RuCoPtAl3 (P4mm)

This crystal was derived from RhCoPtAl3 (P4mm; itself made from PtAl by substitution) by replacing Rh by Ru.

Method
The geometry is from PBE (VASP, 450 eV cutoff) under symmetry constraints. Values from the machine-learned potential PET-OMat-S follow a separate relaxation.

Computing times, on virtual CPUs of a shared server
Method | k-points | One run
PBE (VASP) | 13×13×4 | 5.6 min on 1 CPU
r2SCAN (VASP) | 13×13×4 | 5.8 min on 4 CPUs
PET-OMat-S | n/a | under 1 s on 1 CPU
One run is the wall time to compute the 6-atom cell from scratch, at fixed geometry with those k-points, plus any analysis of its bands, orbitals and charges, which differs between methods.

The density of states is a broadened average over interpolated bands, and can be 20% or more from the value at the Fermi level itself. Bulk RuCoPtAl3 was computed with parallel spins. At its relaxed geometry under PBE, the lower of two antiparallel starts ends within 15 meV per magnetic atom, so the true order is left open.

Structure
data_RuCoPtAl3
_symmetry_space_group_name_H-M 'P4mm'
_symmetry_Int_Tables_number 99
_cell_length_a 3.017
_cell_length_b 3.017
_cell_length_c 8.761
_cell_angle_alpha 90
_cell_angle_beta 90
_cell_angle_gamma 90
loop_
_atom_site_label
_atom_site_fract_x
_atom_site_fract_y
_atom_site_fract_z
Al1 0 0 0.9818
Al2 0 0 0.6706
Al3 0 0 0.3473
Co1 0.5 0.5 0.8345
Ru1 0.5 0.5 0.5053
Pt1 0.5 0.5 0.1604

Properties
Property | PBE | PET-OMat-S
Formation energy (eV/atom) | −0.765 | −0.769
Spin moment per atom (μB) | 0.05 | n/a
Volume per atom (Å³) | 13.29 | 13.30
Bulk modulus (GPa) | n/a | 182
Density of states at E_F (states/eV per atom) | 0.33 | n/a

It has no band gap in PBE.

Stability
At 0 K, PET-OMat-S finds no imaginary vibration in a supercell of 24 atoms.